Crystal record: NaCuMnO2 (Pnma)

The starting structure is that of LiCu2O2 (Pnma), with the Cu on one of its sites replaced by Mn, and Li replaced by Na.

VASP relaxed the atoms and the lattice in PBE+U, with PBE PAW potentials (O, Na_pv, Mn_pv, Cu), a 520 eV cutoff, Gaussian smearing of 0.05 eV, U = 3.9 eV on Mn d and 4×7×2 k-points along the computed cell's own vectors. r2SCAN was run once at that geometry, with no U, from the same starting spins. The spins are collinear and spin–orbit coupling is left out, so no moment has an orbital part. An atom's moment is the part within a sphere round it, so the atoms' moments needn't add up to the cell's. In a test, such moments on V to Ni lay typically 0.2 to 0.4 μB from measured ordered moments. In a test, a search of spin orders like the one below ended with antiparallel spins for three in four known antiferromagnets, and with parallel ones for seven in eight ferromagnets.

Computing times, on virtual CPUs of a shared Intel Xeon server
Method | k-points | Work | Runs | Total CPU time
PBE+U (VASP) | 4×7×2 | 1 cell of 20 atoms, relaxed | 12 | 8.4 h
r2SCAN (VASP) | 4×7×2 | 1 cell of 20 atoms, fixed geometry | 1 | 2.4 h
A total includes any relaxation, mostly from another method's geometry, and further runs for band edges, spin states, other properties or references, whose cells and meshes can differ.

A machine-learned potential finds that the relaxed structure, once disturbed, distorts and gains about 269 meV per atom or more. In a metal, r2SCAN tends to overstate moments. The PBE+U formation energy is against the pure elements, each relaxed by the same method but with no U on Mn. It includes the fitted corrections of Wang et al. (2021) that the Materials Project uses: −0.687 eV for each O and −1.668 eV for each Mn. In a test on known compounds, such values lay typically 0.05 eV per atom from measured enthalpies, and over 0.18 in one case of ten. It doesn't show whether the crystal is stable against other compounds.

Net spin moment of the 20-atom cell: PBE+U gives 0.00 μB, r2SCAN gives 1.04 μB
Formation energy: PBE+U gives −1.200 eV/atom
Volume: PBE+U gives 13.54 Å³ per atom

In PBE+U the state given has antiparallel spins that cancel, and no gap or one of under 0.1 eV. Its spins started with sizes of 5 μB on Mn. The crystal was first relaxed from a start with parallel spins, and two other patterns of signs were then tried at that geometry. The lower lay 17 meV per atom of Mn below the first state, so it was relaxed in its turn and is the one given. The first had parallel spins, with a net moment of 20.00 μB for this cell. An order that wasn't tried may lie lower. The relaxation kept the symmetry of the atoms and their starting spins. Any distortions of under 0.02 Å were then averaged out. r2SCAN reached another spin state than PBE+U did.

The crystal is orthorhombic (Pnma). Its 20-atom cell in JSON:
{"lattice_angstrom": [[6.182, 0.0, 0.0], [0.0, 3.146, 0.0], [0.0, 0.0, 13.9248]], "species": ["O", "O", "O", "O", "O", "O", "O", "O", "Na", "Na", "Na", "Na", "Mn", "Mn", "Mn", "Mn", "Cu", "Cu", "Cu", "Cu"], "fractional": [[0.4408, 0.75, 0.6227], [0.0592, 0.25, 0.1227], [0.9408, 0.75, 0.8773], [0.6137, 0.25, 0.1059], [0.3863, 0.75, 0.8941], [0.1137, 0.25, 0.3941], [0.5592, 0.25, 0.3773], [0.8863, 0.75, 0.6059], [0.8199, 0.75, 0.4367], [0.1801, 0.25, 0.5633], [0.3199, 0.75, 0.0633], [0.6801, 0.25, 0.9367], [0.5825, 0.25, 0.2418], [0.4175, 0.75, 0.7582], [0.0825, 0.25, 0.2582], [0.9175, 0.75, 0.7418], [0.6589, 0.25, 0.6226], [0.1589, 0.25, 0.8774], [0.8411, 0.75, 0.1226], [0.3411, 0.75, 0.3774]]}

Spin moments in μB, in the same order of atoms:
PBE+U: −0.01 −0.01 0.01 0.00 0.00 0.00 0.01 0.00 0.00 0.00 0.00 0.00 4.16 −4.16 −4.16 4.16 −0.04 0.04 −0.04 0.04
r2SCAN: 0.05 0.05 0.06 −0.03 0.13 0.13 0.06 −0.03 0.00 0.00 0.00 0.00 −3.94 3.92 3.92 −3.94 0.05 0.28 0.05 0.28